Relaxed structures: Ga4Al3As7

One point defect at a time was put into Ga4Al3As7: Al-on-Ga antisite (site 2 of 2); As vacancy (next to 1 Al and 3 Ga); Al interstitial. The perfect cell has 42 atoms. Its lattice was held, and the atoms relaxed.

A neutral Al-on-Ga antisite (site 2 of 2) in Ga4Al3As7 (R3), 42-atom cell, relaxed in r2SCAN:
42
Lattice="0 0 -9.8239 -5.3056 -9.1896 0 -5.3056 9.1896 0" pbc="T T T"
As -4.548 -5.252 -8.77
As -7.581 -2.624 -8.773
As -3.789 -1.313 -8.773
As 0 0 -8.774
As -6.823 1.312 -8.772
As -3.03 2.625 -8.769
As -6.064 5.254 -8.771
Ga -6.821 -4.809 -7.951
Ga -3.035 -3.5 -7.95
Ga -6.062 -0.878 -7.95
Al -2.273 0.434 -7.951
Al -9.097 1.75 -7.951
Ga -5.306 3.064 -7.961
Al -4.547 7.005 -7.952
As -6.823 -4.817 -5.495
As -3.03 -3.503 -5.495
As -6.064 -0.873 -5.495
As -2.274 0.439 -5.497
As -9.095 1.75 -5.496
As -5.304 3.064 -5.501
As -4.55 7.001 -5.497
Al -6.061 -7.006 -4.676
Ga -5.306 -3.062 -4.687
Ga -1.516 -1.75 -4.676
Ga -8.339 -0.439 -4.676
Al -4.547 0.878 -4.679
Al -7.575 3.496 -4.678
Al -3.791 4.815 -4.679
As -6.064 -6.999 -2.222
As -5.306 -3.064 -2.226
As -1.518 -1.751 -2.221
As -8.335 -0.438 -2.221
As -4.548 0.874 -2.223
As -7.581 3.502 -2.223
As -3.788 4.814 -2.223
Al -4.548 -5.249 -1.4
Al -7.577 -2.628 -1.403
Al -3.794 -1.314 -1.403
Ga 0 0.001 -1.409
Ga -6.819 1.316 -1.402
Ga -3.035 2.626 -1.398
Ga -6.062 5.248 -1.402

A neutral Al-on-Ga antisite (site 2 of 2) in Ga4Al3As7 (R3), 42-atom cell, relaxed in PBEsol:
42
Lattice="0 0 -9.8117 -5.3011 -9.1817 0 -5.3011 9.1817 0" pbc="T T T"
As -4.545 -5.244 -8.757
As -7.571 -2.622 -8.76
As -3.788 -1.314 -8.76
As 0 0 -8.767
As -6.815 1.31 -8.762
As -3.029 2.625 -8.758
As -6.06 5.248 -8.76
Ga -5.302 3.061 -7.953
Ga -6.815 -4.805 -7.941
Ga -3.032 -3.497 -7.94
Ga -6.057 -0.876 -7.94
Al -2.272 0.434 -7.942
Al -9.089 1.748 -7.942
Al -4.543 6.999 -7.942
As -6.815 -4.811 -5.49
As -3.027 -3.499 -5.489
As -6.06 -0.873 -5.489
As -2.271 0.436 -5.488
As -9.086 1.745 -5.488
As -5.299 3.062 -5.499
As -4.547 6.997 -5.488
Al -6.056 -7 -4.67
Ga -5.301 -3.059 -4.683
Ga -1.515 -1.749 -4.669
Ga -8.331 -0.44 -4.669
Al -4.544 0.878 -4.673
Al -7.569 3.494 -4.672
Al -3.788 4.811 -4.673
As -6.061 -6.994 -2.217
As -5.301 -3.061 -2.228
As -1.515 -1.75 -2.218
As -8.328 -0.435 -2.219
As -4.545 0.876 -2.218
As -7.572 3.499 -2.218
As -3.787 4.808 -2.218
Al -4.544 -5.245 -1.398
Al -7.571 -2.625 -1.402
Al -3.791 -1.313 -1.402
Ga 0 0 -1.409
Ga -6.813 1.315 -1.4
Ga -3.033 2.624 -1.396
Ga -6.057 5.244 -1.399

A neutral As vacancy (next to 1 Al and 3 Ga) in Ga4Al3As7 (R3), 42-atom cell, relaxed in r2SCAN:
41
Lattice="0 0 -9.8239 -5.3056 -9.1896 0 -5.3056 9.1896 0" pbc="T T T"
As -3.701 -1.303 -8.951
As -5.306 -9.184 -8.758
As -4.543 -5.246 -8.775
As -6.814 1.309 -8.78
As -3.01 2.613 -8.769
As -7.589 -2.607 -8.749
As -6.054 5.284 -8.727
Ga -6.819 -4.8 -7.953
Ga -3.059 -3.453 -7.976
Ga -5.993 -0.888 -8.012
Al -9.095 1.754 -7.952
Ga -5.282 3.046 -7.968
Al -2.258 0.404 -7.928
Al -4.557 7.055 -7.858
As -6.863 -4.795 -5.499
As -3.062 -3.47 -5.509
As -6.073 -0.869 -5.529
As -2.308 0.43 -5.466
As -9.127 1.751 -5.493
As -5.337 3.092 -5.514
As -4.719 7.045 -5.37
Ga -6.109 -6.99 -4.68
Ga -5.328 -3.064 -4.69
Ga -8.373 -0.456 -4.679
Al -4.575 0.908 -4.701
Al -7.614 3.523 -4.729
Al -3.837 4.859 -4.706
Ga -1.744 -1.715 -4.312
As -4.506 0.853 -2.251
As -7.574 3.476 -2.252
As -6.057 -7.007 -2.223
As -5.167 -2.983 -2.231
As -8.462 -0.448 -2.215
As -3.696 4.857 -2.242
Al -3.326 -1.279 -1.695
Al -4.547 -5.223 -1.406
Al -7.489 -2.549 -1.386
Ga -0.295 -0.161 -1.421
Ga -6.828 1.234 -1.406
Ga -3.019 2.62 -1.409
Ga -5.905 4.939 -1.282

A neutral As vacancy (next to 1 Al and 3 Ga) in Ga4Al3As7 (R3), 42-atom cell, relaxed in PBEsol:
41
Lattice="0 0 -9.8117 -5.3011 -9.1817 0 -5.3011 9.1817 0" pbc="T T T"
As -3.7 -1.304 -8.962
As -4.538 -5.237 -8.76
As -0.004 0.002 -8.763
As -6.806 1.306 -8.769
As -3.005 2.609 -8.757
As -7.585 -2.605 -8.732
As -6.053 5.284 -8.714
Ga -3.055 -3.441 -7.963
Ga -5.984 -0.89 -8.007
Ga -5.276 3.047 -7.966
Ga -6.812 -4.796 -7.942
Al -2.26 0.395 -7.918
Al -9.087 1.753 -7.946
Al -4.558 7.051 -7.835
As -6.857 -4.791 -5.491
As -3.057 -3.454 -5.496
As -6.067 -0.871 -5.526
As -2.304 0.42 -5.453
As -9.127 1.744 -5.487
As -5.336 3.091 -5.512
As -4.733 7.048 -5.346
Ga -6.11 -6.984 -4.673
Ga -5.325 -3.061 -4.678
Ga -8.364 -0.458 -4.675
Al -4.574 0.908 -4.693
Al -7.614 3.522 -4.726
Al -3.836 4.859 -4.702
Ga -1.745 -1.711 -4.272
As -6.056 -7.02 -2.217
As -5.144 -2.969 -2.224
As -8.466 -0.446 -2.213
As -4.501 0.836 -2.241
As -7.56 3.473 -2.25
As -3.683 4.855 -2.238
Al -3.27 -1.29 -1.713
Al -4.542 -5.223 -1.405
Al -7.471 -2.541 -1.382
Ga -0.309 -0.189 -1.431
Ga -6.823 1.232 -1.403
Ga -3.025 2.614 -1.406
Ga -5.907 4.982 -1.294

A neutral Al interstitial in Ga4Al3As7 (R3), 42-atom cell, relaxed in r2SCAN:
43
Lattice="0 0 -9.8239 -5.3056 -9.1896 0 -5.3056 9.1896 0" pbc="T T T"
As -4.556 -5.255 -8.757
As -7.565 -2.627 -8.786
As -3.79 -1.301 -8.772
As -3.052 2.615 -8.769
As -6.069 5.273 -8.765
As -5.304 -9.182 -8.747
As -6.836 1.325 -8.748
Ga -6.84 -4.83 -7.994
Ga -3.047 -3.489 -7.972
Ga -6.064 -0.868 -7.966
Al -2.274 0.438 -7.955
Ga -5.323 3.083 -7.97
Al -4.522 7.009 -7.99
Al -9.103 1.756 -7.928
As -6.929 -4.988 -5.551
As -3.046 -3.496 -5.501
As -6.032 -0.861 -5.502
As -2.276 0.42 -5.493
As -9.088 1.757 -5.478
As -5.381 3.145 -5.517
As -4.339 6.988 -5.55
Ga -5.516 -3.243 -4.733
Ga -1.236 -1.789 -4.723
Al -4.581 1.011 -4.678
Al -3.809 4.785 -4.651
Ga -6.037 -7.066 -4.623
Ga -8.282 -0.384 -4.628
Al -7.623 3.51 -4.624
Al -3.734 -1.442 -4.033
As -6.075 -7.001 -2.187
As -5.339 -3.082 -2.218
As -1.483 -1.741 -2.212
As -8.318 -0.408 -2.19
As -4.577 0.931 -2.207
As -7.607 3.535 -2.191
As -3.789 4.829 -2.215
Al -4.57 -5.256 -1.38
Al -7.597 -2.612 -1.402
Al -3.803 -1.282 -1.403
Ga -10.584 0.018 -1.38
Ga -6.836 1.366 -1.367
Ga -3.048 2.65 -1.386
Ga -6.055 5.252 -1.389

A neutral Al interstitial in Ga4Al3As7 (R3), 42-atom cell, relaxed in PBEsol:
43
Lattice="0 0 -9.8117 -5.3011 -9.1817 0 -5.3011 9.1817 0" pbc="T T T"
As -7.547 -2.627 -8.779
As -3.053 2.608 -8.768
As -6.068 5.274 -8.763
As -4.551 -5.247 -8.745
As -3.787 -1.304 -8.707
As -0.001 0.004 -8.746
As -6.823 1.318 -8.741
Ga -6.837 -4.832 -7.993
Ga -5.319 3.085 -7.978
Al -4.512 7.001 -7.988
Ga -3.038 -3.499 -7.939
Ga -6.068 -0.867 -7.938
Al -2.265 0.445 -7.928
Al -9.094 1.751 -7.93
As -6.933 -5.013 -5.554
As -3.052 -3.472 -5.475
As -6.014 -0.862 -5.479
As -2.28 0.408 -5.468
As -9.081 1.752 -5.477
As -5.4 3.182 -5.529
As -4.307 6.991 -5.549
Ga -5.511 -3.254 -4.753
Ga -1.23 -1.802 -4.741
Al -4.589 1.053 -4.706
Ga -6.029 -7.076 -4.612
Ga -8.262 -0.374 -4.615
Al -7.637 3.517 -4.614
Al -3.803 4.787 -4.641
Al -3.747 -1.404 -3.98
As -6.069 -6.987 -2.182
As -5.312 -3.064 -2.239
As -1.504 -1.736 -2.231
As -8.322 -0.412 -2.184
As -4.565 0.897 -2.228
As -7.588 3.52 -2.182
As -3.787 4.82 -2.205
Ga -5.291 -9.164 -1.388
Al -4.556 -5.243 -1.381
Al -7.577 -2.613 -1.409
Ga -6.824 1.345 -1.372
Ga -3.049 2.631 -1.397
Ga -6.056 5.257 -1.397
Al -3.795 -1.291 -1.33
